Relaxed structures: La3AlC

In La3AlC, a fraction x of the C atoms was replaced by O. Every composition used one cell of 10 atoms with 2 of these sites, and the atoms and the lattice relaxed.

La3AlC (Pm-3m), relaxed in LDA (Quantum ESPRESSO):
{"group": "Pm-3m", "cell": {"a": 5.091}, "sites": [["Al", "1a", 0, 0, 0], ["C", "1b", 0.5, 0.5, 0.5], ["La", "3c", 0, 0.5, 0.5]]}

La3AlC (Pm-3m), relaxed in mBEEF (VASP):
{"group": "Pm-3m", "cell": {"a": 5.192}, "sites": [["Al", "1a", 0, 0, 0], ["C", "1b", 0.5, 0.5, 0.5], ["La", "3c", 0, 0.5, 0.5]]}

La6Al2CO (Fm-3m), relaxed in PBEsol (VASP):
{"group": "Fm-3m", "cell": {"a": 10.109}, "sites": [["Al", "8c", 0.25, 0.25, 0.25], ["C", "4b", 0, 0, 0.5], ["La", "24e", 0, 0, 0.2507], ["O", "4a", 0, 0, 0]]}

La6Al2CO (Fm-3m), relaxed in LDA (Quantum ESPRESSO):
{"group": "Fm-3m", "cell": {"a": 10.03}, "sites": [["Al", "8c", 0.25, 0.25, 0.25], ["C", "4b", 0, 0, 0.5], ["La", "24e", 0, 0, 0.2504], ["O", "4a", 0, 0, 0]]}

La6Al2CO (Fm-3m), relaxed in mBEEF (VASP):
{"group": "Fm-3m", "cell": {"a": 10.205}, "sites": [["Al", "8c", 0.25, 0.25, 0.25], ["C", "4b", 0, 0, 0.5], ["La", "24e", 0, 0, 0.2522], ["O", "4a", 0, 0, 0]]}

La3AlO (Pm-3m), relaxed in mBEEF (VASP):
{"group": "Pm-3m", "cell": {"a": 5.01}, "sites": [["Al", "1a", 0, 0, 0], ["La", "3c", 0, 0.5, 0.5], ["O", "1b", 0.5, 0.5, 0.5]]}
